Relaxed structures: Ga2O3

One point defect at a time was put into Ga2O3: O vacancy; Ga vacancy; Li interstitial. The perfect cell has 40 atoms. Its lattice was held, and the atoms relaxed.

Ga2O3 (R-3c), relaxed in LDA (VASP):
{"group": "R-3c", "cell": {"a": 4.961, "c": 13.327}, "sites": [["Ga", "12c", 0, 0, 0.1443], ["O", "18e", 0, 0.3026, 0.75]]}

A neutral O vacancy in Ga2O3 (R-3c), 40-atom cell, relaxed in LDA (VASP):
{"group": "C2", "cell": {"a": 10.571, "b": 9.922, "c": 7.249, "beta": 94.98}, "sites": [["Ga", "4c", 0.1053, 0.7515, 0.393], ["Ga", "4c", 0.1058, 0.2501, 0.3941], ["Ga", "4c", 0.1063, 0.7512, 0.8952], ["Ga", "4c", 0.1108, 0.2413, 0.8884], ["Ga", "4c", 0.1185, 0.4903, 0.0923], ["Ga", "4c", 0.1443, 0.5014, 0.6033], ["Ga", "4c", 0.1471, 0.0001, 0.6095], ["Ga", "4c", 0.1478, 0.0007, 0.1026], ["O", "2a", 0, 0.9034, 0], ["O", "2b", 0, 0.0998, 0.5], ["O", "2b", 0, 0.6003, 0.5], ["O", "4c", 0.0738, 0.1796, 0.1473], ["O", "4c", 0.0747, 0.3275, 0.6551], ["O", "4c", 0.0754, 0.6763, 0.1503], ["O", "4c", 0.0768, 0.8264, 0.6513], ["O", "4c", 0.1705, 0.4252, 0.3449], ["O", "4c", 0.1745, 0.5772, 0.8458], ["O", "4c", 0.175, 0.9262, 0.349], ["O", "4c", 0.1765, 0.0719, 0.8508], ["O", "4c", 0.2461, 0.3479, 0.9976], ["O", "4c", 0.2495, 0.1528, 0.5025]]}

A neutral Ga vacancy in Ga2O3 (R-3c), 40-atom cell, spin-polarized, relaxed in LDA (VASP):
{"group": "R3", "cell": {"a": 9.922, "c": 13.327}, "sites": [["Ga", "3a", 0, 0, 0.3382], ["Ga", "3a", 0, 0, 0.642], ["Ga", "3a", 0, 0, 0.8549], ["Ga", "9b", 0.0028, 0.5028, 0.1447], ["Ga", "9b", 0.0033, 0.5006, 0.3567], ["Ga", "9b", 0.0061, 0.5051, 0.6431], ["Ga", "9b", 0.0098, 0.5018, 0.8557], ["O", "9b", 0.0021, 0.3471, 0.7535], ["O", "9b", 0.0033, 0.653, 0.2478], ["O", "9b", 0.0138, 0.1822, 0.5833], ["O", "9b", 0.019, 0.817, 0.0816], ["O", "9b", 0.1513, 0.1489, 0.7501], ["O", "9b", 0.1623, 0.0043, 0.2563], ["O", "9b", 0.1691, 0.6807, 0.0819], ["O", "9b", 0.1706, 0.4853, 0.5855]]}

A neutral Li interstitial in Ga2O3 (R-3c), 40-atom cell, relaxed in LDA (VASP):
{"group": "R-3", "cell": {"a": 9.922, "c": 13.327}, "sites": [["Ga", "6c", 0, 0, 0.1335], ["Ga", "6c", 0, 0, 0.3351], ["Ga", "18f", 0.0006, 0.5016, 0.1445], ["Ga", "18f", 0.0011, 0.4995, 0.3559], ["Li", "3b", 0, 0, 0.5], ["O", "18f", 0.0031, 0.6533, 0.2506], ["O", "18f", 0.0042, 0.8492, 0.7563], ["O", "18f", 0.0131, 0.1732, 0.5841], ["O", "18f", 0.0173, 0.8314, 0.0812]]}
